Relaxed structures: AlCu

In AlCu, one Al atom in 16 was replaced by Zn, Ga or Cd. All runs used one cell of 32 atoms, in which the atoms and the lattice relaxed.

AlCu (R-3m), relaxed in PBEsol (Quantum ESPRESSO):
{"group": "R-3m", "cell": {"a": 2.743, "c": 12.157}, "sites": [["Al", "3a", 0, 0, 0], ["Cu", "3b", 0, 0, 0.5]]}

Zn substituting for Al in AlCu (R-3m), 1 in 16, relaxed in PBEsol (Quantum ESPRESSO):
{"group": "R-3m", "cell": {"a": 10.938, "c": 12.193}, "sites": [["Al", "9e", 0, 0.5, 0], ["Al", "18f", 0, 0.2486, 0], ["Al", "18h", 0.0835, 0.167, 0.6661], ["Cu", "3b", 0, 0, 0.5], ["Cu", "9d", 0, 0.5, 0.5], ["Cu", "18g", 0, 0.2508, 0.5], ["Cu", "18h", 0.0831, 0.1662, 0.168], ["Zn", "3a", 0, 0, 0]]}

Ga substituting for Al in AlCu (R-3m), 1 in 16, relaxed in PBEsol (Quantum ESPRESSO):
{"group": "R-3m", "cell": {"a": 10.974, "c": 12.163}, "sites": [["Al", "9e", 0, 0.5, 0], ["Al", "18f", 0, 0.2502, 0], ["Al", "18h", 0.0835, 0.1671, 0.6665], ["Cu", "3b", 0, 0, 0.5], ["Cu", "9d", 0, 0.5, 0.5], ["Cu", "18g", 0, 0.2502, 0.5], ["Cu", "18h", 0.0835, 0.1671, 0.1675], ["Ga", "3a", 0, 0, 0]]}

Cd substituting for Al in AlCu (R-3m), 1 in 16, relaxed in PBEsol (Quantum ESPRESSO):
{"group": "R-3m", "cell": {"a": 11.011, "c": 12.221}, "sites": [["Al", "9e", 0, 0.5, 0], ["Al", "18f", 0, 0.2534, 0], ["Al", "18h", 0.083, 0.166, 0.6668], ["Cd", "3a", 0, 0, 0], ["Cu", "3b", 0, 0, 0.5], ["Cu", "9d", 0, 0.5, 0.5], ["Cu", "18g", 0, 0.2485, 0.5], ["Cu", "18h", 0.0872, 0.1744, 0.1704]]}
